Relaxed structures: La3Se2S

In La3Se2S, one S atom in 4 was replaced by O or I. All runs used one cell of 24 atoms, in which the atoms and the lattice relaxed.

La3Se2S (P-3m1), relaxed in r2SCAN (VASP):
{"group": "P-3m1", "cell": {"a": 4.256, "c": 10.477}, "sites": [["La", "1a", 0, 0, 0], ["La", "2d", "1/3", "2/3", 0.3449], ["S", "1b", 0, 0, 0.5], ["Se", "2d", "1/3", "2/3", 0.8289]]}

La3Se2S (P-3m1), relaxed in PBEsol (VASP):
{"group": "P-3m1", "cell": {"a": 4.197, "c": 10.342}, "sites": [["La", "1a", 0, 0, 0], ["La", "2d", "1/3", "2/3", 0.6553], ["S", "1b", 0, 0, 0.5], ["Se", "2d", "1/3", "2/3", 0.1713]]}

O substituting for S in La3Se2S (P-3m1), 1 in 4, relaxed in r2SCAN (VASP):
{"group": "P-3m1", "cell": {"a": 8.424, "c": 10.411}, "sites": [["La", "1a", 0, 0, 0], ["La", "2d", "1/3", "2/3", 0.6542], ["La", "3e", 0, 0.5, 0], ["La", "6i", 0.1558, 0.3116, 0.3546], ["O", "1b", 0, 0, 0.5], ["S", "3f", 0, 0.5, 0.5], ["Se", "2d", "1/3", "2/3", 0.1822], ["Se", "6i", 0.1664, 0.3329, 0.8282]]}

O substituting for S in La3Se2S (P-3m1), 1 in 4, relaxed in PBEsol (VASP):
{"group": "P-3m1", "cell": {"a": 8.306, "c": 10.281}, "sites": [["La", "1a", 0, 0, 0], ["La", "2d", "1/3", "2/3", 0.6545], ["La", "3e", 0, 0.5, 0], ["La", "6i", 0.1567, 0.3134, 0.354], ["O", "1b", 0, 0, 0.5], ["S", "3f", 0, 0.5, 0.5], ["Se", "2d", "1/3", "2/3", 0.1827], ["Se", "6i", 0.1664, 0.3328, 0.8278]]}

I substituting for S in La3Se2S (P-3m1), 1 in 4, relaxed in r2SCAN (VASP):
{"group": "P-3m1", "cell": {"a": 8.617, "c": 10.504}, "sites": [["I", "1b", 0, 0, 0.5], ["La", "1a", 0, 0, 0], ["La", "2d", "1/3", "2/3", 0.6534], ["La", "3e", 0, 0.5, 0], ["La", "6i", 0.1816, 0.3632, 0.3335], ["S", "3f", 0, 0.5, 0.5], ["Se", "2d", "1/3", "2/3", 0.155], ["Se", "6i", 0.1659, 0.3318, 0.8276]]}

I substituting for S in La3Se2S (P-3m1), 1 in 4, relaxed in PBEsol (VASP):
{"group": "P-3m1", "cell": {"a": 8.492, "c": 10.355}, "sites": [["I", "1b", 0, 0, 0.5], ["La", "1a", 0, 0, 0], ["La", "2d", "1/3", "2/3", 0.6546], ["La", "3e", 0, 0.5, 0], ["La", "6i", 0.1796, 0.3591, 0.3343], ["S", "3f", 0, 0.5, 0.5], ["Se", "2d", "1/3", "2/3", 0.1571], ["Se", "6i", 0.1661, 0.3321, 0.8279]]}
